Relaxed structures: YAuSn

Films of YAuSn with (110) faces were cut to different thicknesses. Each has the bulk's composition, and bare surfaces. The in-plane lattice was held at the bulk's, and all atoms relaxed.

The (110) surface of YAuSn (F-43m), 4.7 Å film, relaxed in r2SCAN (VASP):
6
Lattice="6.6989 0 0 0 4.7368 0 0 0 15.3458" pbc="T T F"
Sn 3.333 2.368 6.417
Au 5.009 0 6.469
Y 0.032 2.368 6.674
Y 3.381 0 8.672
Sn 6.682 0 8.929
Au 1.659 2.368 8.877

The (110) surface of YAuSn (F-43m), 4.7 Å film, relaxed in PBEsol (GPAW):
6
Lattice="6.6348 0 0 0 4.6915 0 0 0 15.3458" pbc="T T F"
Au 4.958 0 6.478
Sn 3.305 2.346 6.454
Y 0.031 2.346 6.669
Y 3.348 0 8.677
Sn 6.623 0 8.891
Au 1.64 2.346 8.868

The (110) surface of YAuSn (F-43m), 7.0 Å film, relaxed in r2SCAN (VASP):
9
Lattice="6.6989 0 0 0 4.7368 0 0 0 17.6915" pbc="T T F"
Sn 3.335 2.368 6.277
Au 4.947 0 6.504
Y 0.011 2.368 6.527
Sn 0.052 0 8.846
Y 3.4 0 8.846
Au 1.734 2.368 8.846
Au 4.947 0 11.188
Y 0.011 2.368 11.165
Sn 3.335 2.368 11.415

The (110) surface of YAuSn (F-43m), 7.0 Å film, relaxed in PBEsol (GPAW):
9
Lattice="6.6348 0 0 0 4.6915 0 0 0 17.6915" pbc="T T F"
Sn 3.311 2.346 6.336
Au 4.915 0 6.523
Y 0.018 2.346 6.536
Sn 0.024 0 8.846
Y 3.347 0 8.846
Au 1.704 2.346 8.846
Au 4.915 0 11.168
Y 0.018 2.346 11.156
Sn 3.311 2.346 11.355

The (110) surface of YAuSn (F-43m), 9.4 Å film, relaxed in r2SCAN (VASP):
12
Lattice="6.6989 0 0 0 4.7368 0 0 0 20.0373" pbc="T T F"
Sn 3.297 2.368 6.275
Au 4.946 0 6.535
Y 0.028 2.368 6.531
Sn 0.041 0 8.797
Y 3.379 0 8.824
Au 1.706 2.368 8.847
Au 5.056 0 11.191
Y 0.029 2.368 11.214
Sn 3.39 2.368 11.24
Y 3.378 0 13.506
Au 1.597 2.368 13.502
Sn 6.646 0 13.762

The (110) surface of YAuSn (F-43m), 9.4 Å film, relaxed in PBEsol (GPAW):
12
Lattice="6.6348 0 0 0 4.6915 0 0 0 20.0373" pbc="T T F"
Sn 3.271 2.346 6.331
Y 0.035 2.346 6.539
Au 4.911 0 6.564
Sn 0.03 0 8.809
Y 3.342 0 8.842
Au 1.681 2.346 8.85
Au 4.999 0 11.187
Y 0.025 2.346 11.195
Sn 3.347 2.346 11.228
Y 3.352 0 13.498
Au 1.593 2.346 13.473
Sn 6.588 0 13.707

The (110) surface of YAuSn (F-43m), 11.7 Å film, relaxed in r2SCAN (VASP):
15
Lattice="6.6989 0 0 0 4.7368 0 0 0 22.3831" pbc="T T F"
Sn 3.282 2.368 6.239
Au 4.939 0 6.537
Y 0.014 2.368 6.485
Sn 0.049 0 8.789
Y 3.378 0 8.829
Au 1.696 2.368 8.809
Au 5.065 0 11.192
Y 0.025 2.368 11.192
Sn 3.364 2.368 11.192
Sn 0.049 0 13.594
Y 3.378 0 13.554
Au 1.696 2.368 13.574
Au 4.939 0 15.846
Y 0.014 2.368 15.898
Sn 3.282 2.368 16.144

The (110) surface of YAuSn (F-43m), 11.7 Å film, relaxed in PBEsol (GPAW):
15
Lattice="6.6348 0 0 0 4.6915 0 0 0 22.3831" pbc="T T F"
Sn 3.277 2.346 6.325
Y 0.026 2.346 6.501
Au 4.911 0 6.578
Sn 0.033 0 8.813
Au 1.666 2.346 8.828
Y 3.335 0 8.853
Au 5.005 0 11.192
Y 0.013 2.346 11.192
Sn 3.32 2.346 11.192
Y 3.335 0 13.53
Sn 0.033 0 13.57
Au 1.666 2.346 13.555
Au 4.911 0 15.805
Y 0.026 2.346 15.882
Sn 3.277 2.346 16.059
